Relaxed structures: BaPd2PAs

Shear strain was applied to BaPd2PAs between [001] and [100]. The strain is the decrease of the right angle between them, in hundredths of a radian. Only the atoms relaxed in the strained cells.

BaPd2PAs (P4mm), +1.5% shear strain between [001] and [100], relaxed in PBEsol (GPAW):
{"group": "Pm", "cell": {"a": 4.276, "b": 4.276, "c": 5.67, "beta": 90.86}, "sites": [["As", "1b", 0.4983, 0.5, 0.259], ["Ba", "1a", 0.9987, 0, 0.9993], ["P", "1b", 0.5033, 0.5, 0.7106], ["Pd", "1a", 0.4988, 0, 0.5156], ["Pd", "1b", 0.0008, 0.5, 0.5156]]}

BaPd2PAs (P4mm), +3% shear strain between [001] and [100], relaxed in PBEsol (GPAW):
{"group": "Pm", "cell": {"a": 4.276, "b": 4.276, "c": 5.67, "beta": 91.72}, "sites": [["As", "1b", 0.4968, 0.5, 0.2589], ["Ba", "1a", 0.9975, 0, 0.9993], ["P", "1b", 0.5064, 0.5, 0.7107], ["Pd", "1a", 0.4977, 0, 0.5155], ["Pd", "1b", 0.0016, 0.5, 0.5155]]}

BaPd2PAs (P4mm), +4.5% shear strain between [001] and [100], relaxed in PBEsol (GPAW):
{"group": "Pm", "cell": {"a": 4.277, "b": 4.276, "c": 5.671, "beta": 92.58}, "sites": [["As", "1b", 0.4953, 0.5, 0.2588], ["Ba", "1a", 0.9963, 0, 0.9995], ["P", "1b", 0.5094, 0.5, 0.7109], ["Pd", "1a", 0.4966, 0, 0.5153], ["Pd", "1b", 0.0024, 0.5, 0.5155]]}
